Relaxed structures: CaLa2TiO6

In CaLa2TiO6, every Ca atom was replaced by Mg or Ba. Each began in the structure of CaLa2TiO6, and the atoms and the lattice relaxed within its symmetry.

MgLa2TiO6 (R-3), relaxed in PBEsol:
{"group": "R-3", "cell": {"a": 5.569, "c": 13.36}, "sites": [["La", "6c", 0, 0, 0.25], ["Mg", "3b", 0, 0, 0.5], ["O", "18f", 0.0104, 0.4323, 0.7489], ["Ti", "3a", 0, 0, 0]]}

BaLa2TiO6 (R3), relaxed in r2SCAN:
{"group": "R3", "cell": {"a": 6.014, "c": 15.383}, "sites": [["Ba", "3a", 0, 0, 0.9807], ["La", "3a", 0, 0, 0.214], ["La", "3a", 0, 0, 0.7211], ["O", "9b", 0.0607, 0.3683, 0.1157], ["O", "9b", 0.0935, 0.6958, 0.2662], ["Ti", "3a", 0, 0, 0.5078]]}
